Relaxed structures: CaRhZn

Films of CaRhZn were cut with (010) or (110) faces. Each has the bulk's composition, and bare surfaces. Indices refer to the conventional cell of the ordered crystal (Pnma). The in-plane lattice was held at the bulk's, and all atoms relaxed.

The (010) surface of CaRhZn (Pnma), 13.1 Å film, relaxed in r2SCAN:
36
Lattice="7.3169 0 0 0 7.1266 0 0 0 23.8978" pbc="T T F"
Ca 6.059 0.044 6.448
Zn 2.509 1.317 6.383
Ca 4.916 3.607 6.448
Zn 1.15 4.88 6.383
Rh 0.402 2.55 6.748
Rh 3.257 6.113 6.748
Rh 4.159 1.155 8.381
Rh 6.816 4.718 8.381
Zn 6.437 2.18 8.778
Ca 2.276 3.449 8.755
Zn 4.538 5.744 8.778
Ca 1.382 7.013 8.755
Zn 3.098 1.235 10.783
Rh 0.646 2.169 10.84
Zn 0.56 4.799 10.783
Rh 3.013 5.733 10.84
Ca 5.874 0.072 10.964
Ca 5.101 3.636 10.964
Ca 2.216 3.491 12.934
Ca 1.443 7.054 12.934
Rh 4.304 1.394 13.057
Zn 6.757 2.328 13.115
Rh 6.671 4.957 13.057
Zn 4.219 5.891 13.115
Ca 5.935 0.114 15.143
Zn 2.779 1.383 15.12
Ca 5.041 3.677 15.143
Zn 0.88 4.946 15.12
Rh 0.501 2.408 15.516
Rh 3.158 5.971 15.516
Rh 4.06 1.014 17.15
Rh 6.915 4.577 17.15
Zn 6.167 2.247 17.514
Ca 2.401 3.52 17.45
Zn 4.808 5.81 17.514
Ca 1.258 7.083 17.45

The (010) surface of CaRhZn (Pnma), 13.1 Å film, relaxed in PBEsol:
36
Lattice="7.2821 0 0 0 7.049 0 0 0 23.8978" pbc="T T F"
Zn 2.448 1.305 6.395
Zn 1.193 4.83 6.395
Ca 6.047 0.023 6.482
Ca 4.876 3.547 6.482
Rh 0.36 2.537 6.791
Rh 3.281 6.062 6.791
Rh 4.115 1.121 8.383
Rh 6.808 4.645 8.383
Zn 6.374 2.134 8.82
Ca 2.275 3.417 8.775
Zn 4.549 5.658 8.82
Ca 1.366 6.941 8.775
Zn 3.094 1.223 10.781
Rh 0.646 2.138 10.844
Zn 0.547 4.748 10.781
Rh 2.995 5.663 10.844
Ca 5.844 0.064 10.989
Ca 5.08 3.589 10.989
Ca 2.203 3.46 12.908
Ca 1.438 6.985 12.908
Rh 4.287 1.386 13.054
Zn 6.735 2.301 13.117
Rh 6.637 4.911 13.054
Zn 4.188 5.826 13.117
Ca 5.916 0.108 15.123
Zn 2.733 1.391 15.078
Ca 5.008 3.632 15.123
Zn 0.908 4.915 15.078
Rh 0.474 2.404 15.515
Rh 3.167 5.928 15.515
Rh 4.001 0.987 17.106
Rh 6.923 4.512 17.106
Ca 2.406 3.502 17.416
Ca 1.235 7.026 17.416
Zn 6.089 2.219 17.503
Zn 4.834 5.744 17.503

The (110) surface of CaRhZn (Pnma), 11.1 Å film, relaxed in r2SCAN:
36
Lattice="8.3663 0 0 0 7.3169 0 0 0 23.6344" pbc="T T F"
Zn 5.757 6.599 6.472
Rh 1.523 3.223 6.936
Ca 0.707 5.958 7.034
Ca 4.564 2.094 7.104
Zn 7.703 2.687 7.792
Rh 3.773 6.694 7.914
Rh 6.923 0.415 8.301
Zn 2.996 4.402 8.4
Ca 1.794 1.38 9.019
Ca 5.944 5.03 9.142
Rh 0.631 4.225 9.436
Zn 4.82 0.661 9.744
Rh 4.053 3.037 10.217
Zn 8.228 6.588 10.178
Ca 7.151 2.205 10.828
Ca 2.854 5.888 10.936
Zn 1.762 3.05 11.473
Rh 6.002 6.673 11.566
Rh 0.941 0.644 12.069
Zn 5.181 4.267 12.161
Ca 4.089 1.429 12.699
Ca 8.158 5.112 12.806
Rh 2.89 4.28 13.417
Zn 7.081 0.729 13.456
Zn 2.123 6.656 13.89
Rh 6.312 3.092 14.198
Ca 0.999 2.287 14.492
Ca 5.149 5.937 14.616
Zn 3.947 2.915 15.234
Rh 0.02 6.902 15.334
Rh 3.17 0.623 15.72
Zn 7.606 4.63 15.842
Ca 2.379 5.223 16.53
Ca 6.236 1.359 16.601
Rh 5.42 4.093 16.698
Zn 1.185 0.717 17.162

The (110) surface of CaRhZn (Pnma), 11.1 Å film, relaxed in PBEsol:
36
Lattice="8.2877 0 0 0 7.2821 0 0 0 23.6344" pbc="T T F"
Zn 5.686 6.525 6.485
Rh 1.489 3.193 6.988
Ca 4.496 2.07 7.147
Ca 0.7 5.935 7.069
Zn 7.586 2.662 7.819
Rh 3.722 6.687 7.942
Rh 6.826 0.389 8.323
Zn 2.976 4.395 8.41
Ca 1.758 1.368 9.049
Ca 5.884 5.003 9.159
Rh 0.618 4.195 9.44
Zn 4.759 0.665 9.782
Rh 4.004 3.027 10.228
Zn 8.154 6.547 10.183
Ca 7.075 2.193 10.835
Ca 2.831 5.854 10.935
Zn 1.735 3.038 11.478
Rh 5.954 6.64 11.572
Rh 0.924 0.642 12.062
Zn 5.143 4.244 12.156
Ca 4.047 1.428 12.699
Ca 8.091 5.089 12.799
Rh 2.873 4.255 13.407
Zn 7.012 0.735 13.451
Zn 2.118 6.617 13.853
Rh 6.259 3.087 14.195
Ca 0.994 2.279 14.475
Ca 5.12 5.914 14.585
Zn 3.902 2.888 15.225
Rh 0.052 6.893 15.311
Rh 3.156 0.595 15.693
Zn 7.58 4.62 15.816
Ca 2.382 5.212 16.488
Ca 6.178 1.347 16.566
Rh 5.388 4.089 16.646
Zn 1.191 0.757 17.149
